Trigonal PbZr5C3Ge3 from first principles

This crystal was modelled from SnSi5C3Ge3 (P3m1; itself made from SiGe by substitution) by replacing Sn by Pb, then replacing Si by Zr.

We optimised the atoms and lattice with plane-wave r2SCAN in VASP, keeping the symmetry. For comparison we relaxed it with PBEsol (GPAW) and the machine-learned potential PET-MAD-S 1.6.

Computing times, on virtual CPUs of a shared Intel Xeon server
Method | k-points | One run
r2SCAN (VASP) | 10×10×2 | not given
r2SCAN (GPAW) | 10×10×2 | 16 min on 8 CPUs
PBEsol (GPAW) | 10×10×2 | 1.9 min on 8 CPUs
PET-MAD-S 1.6 | n/a | under 1 s on 1 CPU
One run is the wall time to compute the 12-atom cell from scratch, at fixed geometry with those k-points, plus any analysis of its bands, orbitals and charges, which differs between methods.

A machine-learned potential finds that this structure, once disturbed, distorts and gains at least 282 meV per atom. The formation energy's elemental references include diamond-cubic C. The density of states is a broadened average over interpolated bands, and can be 20% or more from the value at the Fermi level itself.

data_PbZr5C3Ge3
_symmetry_space_group_name_H-M 'P3m1'
_symmetry_Int_Tables_number 156
_cell_length_a 3.509
_cell_length_b 3.509
_cell_length_c 23.374
_cell_angle_alpha 90
_cell_angle_beta 90
_cell_angle_gamma 120
loop_
_atom_site_label
_atom_site_fract_x
_atom_site_fract_y
_atom_site_fract_z
C1 0 0 0.9878
C2 0 0 0.323
C3 0.3333 0.6667 0.8626
Zr1 0.3333 0.6667 0.2908
Zr2 0 0 0.0774
Zr3 0 0 0.4132
Zr4 0.3333 0.6667 0.9566
Zr5 0 0 0.8314
Ge1 0.3333 0.6667 0.1715
Ge2 0.3333 0.6667 0.4996
Ge3 0 0 0.7127
Pb1 0.3333 0.6667 0.6233

Formation energy (eV/atom): r2SCAN gives −0.120, PBEsol gives −0.054, PET-MAD-S 1.6 gives −0.108
Volume per atom (Å³): r2SCAN gives 20.78, PBEsol gives 20.01, PET-MAD-S 1.6 gives 20.92
Density of states within 0.4 eV of E_F (states/eV per atom): r2SCAN gives 0.51, PBEsol gives 0.54

It has no band gap in r2SCAN, and the states at the Fermi level are mainly Zr d.

At 0 K, PET-MAD-S 1.6 finds it unstable, with imaginary vibration at the zone centre (down to 28i cm⁻¹).